Computed properties of TlHBr2 (I4/mcm)

The starting structure is a calculated one, made by putting other elements into a structure from the Materials Project or the Crystallography Open Database and relaxing it with the learned potential PET-OMat.

Our DFT code relaxed the cell in r2SCAN, with our DFT code's soft PAW datasets, plane waves to 500 eV, Gaussian smearing of 0.02 eV. That geometry also served for the hybrid HSE06 (VASP).

Computing times, on virtual CPUs of a shared AMD EPYC server
Method | k-points | One run
r2SCAN (our DFT code) | 5×5×5 | 30 s on 1 CPU
MN12-L (VASP) | 5×5×5 | not given
TPSS (VASP) | 5×5×5 | not given
HSE06 (VASP) | 3×3×3 | not given
HISS (our DFT code) | 3×3×3 | 42 s on 1 CPU
One run is the wall time to compute the 8-atom cell from scratch, at fixed geometry with those k-points, plus any analysis of its bands, orbitals and charges, which differs between methods.

Spin-orbit coupling is left out of the properties listed below, though the crystal holds Tl. The formation energy's elemental references include the Br2 molecule.

The crystal is tetragonal (I4/mcm). Its primitive cell in JSON:
{"lattice_angstrom": [[-3.7361, 3.7361, 4.026], [3.7361, -3.7361, 4.026], [3.7361, 3.7361, -4.026]], "species": ["H", "H", "Br", "Br", "Br", "Br", "Tl", "Tl"], "fractional": [[0.0, 0.5, 0.5], [0.5, 0.0, 0.5], [0.1611, 0.6611, 0.8223], [0.8389, 0.3389, 0.1777], [0.6611, 0.8389, 0.5], [0.3389, 0.1611, 0.5], [0.75, 0.75, 0.0], [0.25, 0.25, 0.0]]}

Property | Method and value
Band gap (eV) | r2SCAN gives 2.76, HSE06 gives 3.11
Formation energy (eV/atom) | r2SCAN gives −0.727
Volume per atom (Å³) | r2SCAN gives 28.10

In r2SCAN the gap is direct; the valence edge is mainly Br p and Tl s; the conduction edge is mainly Tl p. The machine-learned potential MACE-MPA-0 disagrees on the volume per atom, giving 30.47 Å³.

At 0 K, r2SCAN finds no imaginary vibration at the zone centre, though the machine-learned potential MACE-MPA-0 finds it unstable, with imaginary vibration in a supercell of 64 atoms (down to 34i cm⁻¹).